Ca3Fe2O6 (I4/mmm)

This crystal was modelled from Sr3Fe2O6 (I4/mmm) by replacing Sr by Ca.

Method
VASP relaxed the cell in LDA, with PBE PAW potentials (O, Ca_sv, Fe), a 520 eV cutoff, Gaussian smearing of 0.1 eV. A copy was also relaxed with the machine-learned potential PET-OMat-S.

Computing times, on virtual CPUs of a shared server
Method | k-points | One run
LDA (VASP) | 9×9×9 | 2.6 min on 8 CPUs
PET-OMat-S | n/a | under 1 s on 1 CPU
One run is the wall time to compute the 11-atom cell from scratch, at fixed geometry with those k-points, plus any analysis of its bands, orbitals and charges, which differs between methods.

A machine-learned potential finds that this structure, once disturbed, distorts and gains at least 10 meV per atom. The density of states is a broadened average over interpolated bands, and can be 20% or more from the value at the Fermi level itself. LDA often misses the gap of magnetic compounds like this one. The spins were started parallel, and another order may lie lower.

Structure
Tetragonal, I4/mmm (No. 139), with a = 3.653 Å, c = 18.210 Å
O 4e (0, 0, 0.1968), 8g (0, 1/2, 0.0836)
Fe 4e (0, 0, 0.0912)
Ca 4e (0, 0, 0.3178), 2b (0, 0, 1/2)

Properties
Property | LDA | PET-OMat-S
Formation energy (eV/atom) | −2.552 | n/a
Spin moment per atom (μB) | 0.48 | n/a
Volume per atom (Å³) | 11.05 | 13.00
Bulk modulus (GPa) | n/a | 118
Density of states within 0.4 eV of E_F (states/eV per atom) | 0.47 | n/a

It has no band gap in LDA, and the states at the Fermi level are mainly Fe d. In Quantum ESPRESSO, LDA gives a spin moment per atom of 0.53 μB. Local-orbital PBE in the program CP2K has no result, as it didn't converge within the allowed steps.

Stability
At 0 K, PET-OMat-S finds it unstable, with imaginary vibration at the zone centre (down to 26i cm⁻¹).